Relaxed structures: MgCd2ZnTe4

In MgCd2ZnTe4, a fraction x of the Mg atoms was replaced by Be. Every composition used one cell of 16 atoms with 2 of these sites, and the atoms and the lattice relaxed.

MgCd2ZnTe4 (Cm), relaxed in HSE06:
{"group": "Cm", "cell": {"a": 7.862, "b": 4.542, "c": 14.945, "beta": 90.0}, "sites": [["Cd", "2a", 0.3334, 0, 0.2563], ["Cd", "2a", 0.3334, 0, 0.747], ["Mg", "2a", 0.1666, 0.5, 0.9994], ["Te", "2a", 0.1668, 0.5, 0.1867], ["Te", "2a", 0.1668, 0.5, 0.6783], ["Te", "2a", 0.3332, 0, 0.4462], ["Te", "2a", 0.3332, 0, 0.9366], ["Zn", "2a", 0.1666, 0.5, 0.4995]]}

MgCd2ZnTe4 (Cm), relaxed in PBEsol:
{"group": "Cm", "cell": {"a": 7.775, "b": 4.494, "c": 14.82, "beta": 90.0}, "sites": [["Cd", "2a", 0.3334, 0, 0.2576], ["Cd", "2a", 0.3334, 0, 0.7462], ["Mg", "2a", 0.1666, 0.5, 0.9998], ["Te", "2a", 0.1669, 0.5, 0.1879], ["Te", "2a", 0.1669, 0.5, 0.6773], ["Te", "2a", 0.3331, 0, 0.4471], ["Te", "2a", 0.3331, 0, 0.9351], ["Zn", "2a", 0.1665, 0.5, 0.4991]]}

MgCd2ZnTe4 (Cm), relaxed in r2SCAN:
{"group": "Cm", "cell": {"a": 7.843, "b": 4.531, "c": 14.945, "beta": 90.0}, "sites": [["Cd", "2a", 0.3334, 0, 0.257], ["Cd", "2a", 0.3334, 0, 0.7468], ["Mg", "2a", 0.1667, 0.5, 0.9995], ["Te", "2a", 0.1668, 0.5, 0.1867], ["Te", "2a", 0.1668, 0.5, 0.6774], ["Te", "2a", 0.3332, 0, 0.4468], ["Te", "2a", 0.3333, 0, 0.9362], ["Zn", "2a", 0.1666, 0.5, 0.4995]]}

MgBeCd4Zn2Te8 (Cm), relaxed in PBEsol:
{"group": "Cm", "cell": {"a": 30.114, "b": 4.402, "c": 7.685, "beta": 104.7}, "sites": [["Be", "2a", 0.4999, 0.5, 0.3359], ["Cd", "2a", 0.1256, 0.5, 0.3006], ["Cd", "2a", 0.1259, 0, 0.7853], ["Cd", "2a", 0.3756, 0.5, 0.5339], ["Cd", "2a", 0.3787, 0, 0.0519], ["Mg", "2a", 0.4983, 0, 0.8327], ["Te", "2a", 0.0843, 0, 0.4182], ["Te", "2a", 0.093, 0.5, 0.9298], ["Te", "2a", 0.2218, 0, 0.8841], ["Te", "2a", 0.222, 0.5, 0.3906], ["Te", "2a", 0.338, 0.5, 0.1674], ["Te", "2a", 0.3419, 0, 0.6793], ["Te", "2a", 0.4713, 0.5, 0.608], ["Te", "2a", 0.4747, 0, 0.1677], ["Zn", "2a", 0.2476, 0.5, 0.0802], ["Zn", "2a", 0.2515, 0, 0.5846]]}

MgBeCd4Zn2Te8 (Cm), relaxed in r2SCAN:
{"group": "Cm", "cell": {"a": 30.429, "b": 4.444, "c": 7.746, "beta": 104.66}, "sites": [["Be", "2a", 0.0001, 0, 0.3374], ["Cd", "2a", 0.1254, 0.5, 0.2999], ["Cd", "2a", 0.1261, 0, 0.7857], ["Cd", "2a", 0.3756, 0.5, 0.5344], ["Cd", "2a", 0.3786, 0, 0.0511], ["Mg", "2a", 0.4988, 0, 0.8325], ["Te", "2a", 0.0842, 0, 0.4182], ["Te", "2a", 0.0927, 0.5, 0.9288], ["Te", "2a", 0.2218, 0.5, 0.3903], ["Te", "2a", 0.2219, 0, 0.8847], ["Te", "2a", 0.338, 0.5, 0.1677], ["Te", "2a", 0.3415, 0, 0.6783], ["Te", "2a", 0.4714, 0.5, 0.6106], ["Te", "2a", 0.4745, 0, 0.1652], ["Zn", "2a", 0.248, 0.5, 0.0806], ["Zn", "2a", 0.2514, 0, 0.5845]]}

BeCd2ZnTe4 (Cm), relaxed in HSE06:
{"group": "Cm", "cell": {"a": 7.581, "b": 4.38, "c": 14.626, "beta": 90.0}, "sites": [["Be", "2a", 0.1666, 0.5, 0.9988], ["Cd", "2a", 0.3333, 0, 0.7526], ["Cd", "2a", 0.3334, 0, 0.2395], ["Te", "2a", 0.1668, 0.5, 0.8323], ["Te", "2a", 0.1668, 0.5, 0.3192], ["Te", "2a", 0.3332, 0, 0.5605], ["Te", "2a", 0.3333, 0, 0.0469], ["Zn", "2a", 0.1666, 0.5, 0.5002]]}

BeCd2ZnTe4 (Cm), relaxed in PBEsol:
{"group": "Cm", "cell": {"a": 7.496, "b": 4.333, "c": 14.485, "beta": 90.01}, "sites": [["Be", "2a", 0.1666, 0.5, 0.9998], ["Cd", "2a", 0.3333, 0, 0.7516], ["Cd", "2a", 0.3334, 0, 0.2394], ["Te", "2a", 0.1668, 0.5, 0.8321], ["Te", "2a", 0.1669, 0.5, 0.3198], ["Te", "2a", 0.3331, 0, 0.5598], ["Te", "2a", 0.3332, 0, 0.047], ["Zn", "2a", 0.1666, 0.5, 0.5004]]}

BeCd2ZnTe4 (Cm), relaxed in r2SCAN:
{"group": "Cm", "cell": {"a": 7.573, "b": 4.376, "c": 14.631, "beta": 90.0}, "sites": [["Be", "2a", 0.1666, 0.5, 0.9988], ["Cd", "2a", 0.3333, 0, 0.7516], ["Cd", "2a", 0.3334, 0, 0.24], ["Te", "2a", 0.1668, 0.5, 0.8318], ["Te", "2a", 0.1668, 0.5, 0.3202], ["Te", "2a", 0.3332, 0, 0.5597], ["Te", "2a", 0.3333, 0, 0.0476], ["Zn", "2a", 0.1666, 0.5, 0.5003]]}
